Computed properties of Ca2ZrVS6 (P-3m1)

Ca2ZrVS6 was derived from Sr2ZrTiS6 (P-3m1; itself made from BaTiS3 by substitution) by replacing Ti by V, then replacing Sr by Ca.

How was it computed?
Structure relaxed by PBE in the program GPAW. Relaxed separately: the machine-learned potential SevenNet-l3i5.

Computing times, on virtual CPUs of a shared server
Method | k-points | One run
PBE (GPAW) | 6×6×6 | 3.9 min on 8 CPUs
SevenNet-l3i5 | n/a | under 1 s on 1 CPU
One run is the wall time to compute the 10-atom cell from scratch, at fixed geometry with those k-points, plus any analysis of its bands, orbitals and charges, which differs between methods.

A machine-learned potential finds that this structure, once disturbed, distorts and gains at least 115 meV per atom. The density of states is a broadened average over interpolated bands, and can be 20% or more from the value at the Fermi level itself. The formation energy's elemental references include the S8 molecule. The spins were started parallel, and another order may lie lower.

Where are the atoms?
data_Ca2ZrVS6
_symmetry_space_group_name_H-M 'P-3m1'
_symmetry_Int_Tables_number 164
_cell_length_a 6.615
_cell_length_b 6.615
_cell_length_c 5.984
_cell_angle_alpha 90
_cell_angle_beta 90
_cell_angle_gamma 120
loop_
_atom_site_label
_atom_site_fract_x
_atom_site_fract_y
_atom_site_fract_z
S1 0.1707 0.3415 0.2301
V1 0 0 0
Ca1 0.6667 0.3333 0.1352
Zr1 0 0 0.5

What does the calculation predict?
Property | Method and value
Formation energy (eV/atom) | PBE gives −1.351, SevenNet-l3i5 gives −1.341
Spin moment per atom (μB) | PBE gives 0.07
Volume per atom (Å³) | PBE gives 22.67, SevenNet-l3i5 gives 23.18
Density of states at E_F (states/eV per atom) | PBE gives 0.40

It has no band gap in PBE, and the states at the Fermi level are mainly V d and S p. Local-orbital PBE in the program CP2K has no result, as it didn't converge within the allowed steps.

What is known of its stability?
At 0 K, SevenNet-l3i5 finds it unstable against strain.